Relaxed structures: ZnTe

In ZnTe, one Zn atom in 16 was replaced by B, Al or Cd. All runs used one cell of 32 atoms, in which the atoms and the lattice relaxed.

B substituting for Zn in ZnTe (F-43m), 1 in 16, relaxed in PBE:
{"group": "I-43m", "cell": {"a": 12.286}, "sites": [["B", "2a", 0, 0, 0], ["Te", "8c", 0.113, 0.113, 0.887], ["Te", "24g", 0.1238, 0.373, 0.627], ["Zn", "6b", 0, 0, 0.5], ["Zn", "24g", 0.002, 0.2463, 0.2463]]}

Al substituting for Zn in ZnTe (F-43m), 1 in 16, relaxed in PBE:
{"group": "I-43m", "cell": {"a": 12.417}, "sites": [["Al", "2a", 0, 0, 0], ["Te", "8c", 0.1258, 0.1258, 0.8742], ["Te", "24g", 0.1245, 0.3747, 0.6253], ["Zn", "6b", 0, 0, 0.5], ["Zn", "24g", 0.0025, 0.2512, 0.2512]]}

Cd substituting for Zn in ZnTe (F-43m), 1 in 16, relaxed in PBE:
{"group": "I-43m", "cell": {"a": 12.412}, "sites": [["Cd", "2a", 0, 0, 0], ["Te", "8c", 0.1315, 0.1315, 0.8685], ["Te", "24g", 0.124, 0.124, 0.3746], ["Zn", "6b", 0, 0, 0.5], ["Zn", "24g", 0.0001, 0.252, 0.748]]}
